Relaxed structures: Sc3Al2N5

Biaxial strain was applied to Sc3Al2N5 in the (001) plane. Positive strain is tensile. Indices refer to the conventional cell of the ordered crystal (Immm). On the cubic axes of the simpler crystal in which Sc and Al aren't told apart, (001) is of the type {110}. The atoms and the rest of the lattice relaxed, so that the only stress is the imposed one.

Sc3Al2N5 (Immm), -1% biaxial strain in the (001) plane, relaxed in PBEsol (VASP):
{"group": "Immm", "cell": {"a": 3.015, "b": 4.343, "c": 15.29}, "sites": [["Al", "4i", 0, 0, 0.4014], ["N", "2d", 0, 0.5, 0], ["N", "4j", 0, 0.5, 0.1917], ["N", "4j", 0, 0.5, 0.3995], ["Sc", "2a", 0, 0, 0], ["Sc", "4i", 0, 0, 0.1997]]}

Sc3Al2N5 (Immm), -0.5% biaxial strain in the (001) plane, relaxed in PBEsol (VASP):
{"group": "Immm", "cell": {"a": 3.03, "b": 4.365, "c": 15.255}, "sites": [["Al", "4i", 0, 0, 0.4014], ["N", "2d", 0, 0.5, 0], ["N", "4j", 0, 0.5, 0.1917], ["N", "4j", 0, 0.5, 0.3995], ["Sc", "2a", 0, 0, 0], ["Sc", "4i", 0, 0, 0.1998]]}

Sc3Al2N5 (Immm), +0.5% biaxial strain in the (001) plane, relaxed in PBEsol (VASP):
{"group": "Immm", "cell": {"a": 3.061, "b": 4.409, "c": 15.189}, "sites": [["Al", "4i", 0, 0, 0.4014], ["N", "2d", 0, 0.5, 0], ["N", "4j", 0, 0.5, 0.1918], ["N", "4j", 0, 0.5, 0.3994], ["Sc", "2a", 0, 0, 0], ["Sc", "4i", 0, 0, 0.2]]}

Sc3Al2N5 (Immm), +1% biaxial strain in the (001) plane, relaxed in PBEsol (VASP):
{"group": "Immm", "cell": {"a": 3.076, "b": 4.431, "c": 15.158}, "sites": [["Al", "4i", 0, 0, 0.4013], ["N", "2d", 0, 0.5, 0], ["N", "4j", 0, 0.5, 0.1919], ["N", "4j", 0, 0.5, 0.3994], ["Sc", "2a", 0, 0, 0], ["Sc", "4i", 0, 0, 0.2001]]}

Sc3Al2N5 (Immm), +1% biaxial strain in the (001) plane, other dimensions held, relaxed in PBEsol (VASP):
{"group": "Immm", "cell": {"a": 3.076, "b": 4.431, "c": 15.221}, "sites": [["Al", "4i", 0, 0, 0.4013], ["N", "2d", 0, 0.5, 0], ["N", "4j", 0, 0.5, 0.1919], ["N", "4j", 0, 0.5, 0.3994], ["Sc", "2a", 0, 0, 0], ["Sc", "4i", 0, 0, 0.1999]]}
